LaLu3Co4Si4 (I4mm)

LaLu3Co4Si4 was derived from LaCoSi (P4/nmm) by replacing 75% of the La by Lu in an ordered pattern.

How was it computed?
Structure relaxed by r2SCAN in a DFT program. Relaxed separately: PBEsol and the machine-learned potential PET-OMat-S.

Computing times, on virtual CPUs of a shared AMD EPYC server
Method | k-points | One run
r2SCAN | 6×6×6 | 99 s on 1 CPU
PBEsol | 6×6×6 | 65 s on 1 CPU
HSE06 | 6×6×6 | 87 s on 8 CPUs
PET-OMat-S | n/a | under 1 s on 1 CPU
One run is the wall time to compute the 12-atom cell from scratch, at fixed geometry with those k-points, plus any analysis of its bands, orbitals and charges, which differs between methods.

The properties listed below are for a state with no moment on Co. The density of states is a broadened average over interpolated bands, and can be 20% or more from the value at the Fermi level itself.

What does the calculation predict?
Property | r2SCAN | PBEsol | PET-OMat-S
Formation energy (eV/atom) | −0.674 | −0.761 | −0.709
Volume per atom (Å³) | 17.40 | 16.67 | 17.32
Bulk modulus (GPa) | n/a | 91 | 84
Density of states within 0.4 eV of E_F (states/eV per atom) | 0.55 | 0.80 | n/a
Shear modulus (GPa) | n/a | 46 | 51

It has no band gap in r2SCAN.

What is known of its stability?
At 0 K, r2SCAN finds no imaginary vibration at the zone centre. Its r2SCAN energy of mixing from LaCoSi and LuCoSi in the P4/nmm structure is +34 meV/atom.

Where are the atoms?
The crystal is tetragonal (I4mm). Its primitive cell in POSCAR format:
LaLu3Co4Si4
1.0
-3.8441 3.8441 0
-3.8441 -3.8441 0
3.8441 0 7.0633
Si Co Lu La
4 4 3 1
Direct
0.1634 0.1634 0.8268
0.6634 0.6634 0.8268
0.3433 0.8433 0.1867
0.8415 0.3415 0.1829
0.0033 0.0007 0.004
0.5007 0.5033 0.004
0.0033 0.5033 0.004
0.5007 0.0007 0.004
0.9014 0.9014 0.3028
0.4014 0.4014 0.3028
0.6004 0.1004 0.7007
0.0772 0.5772 0.6543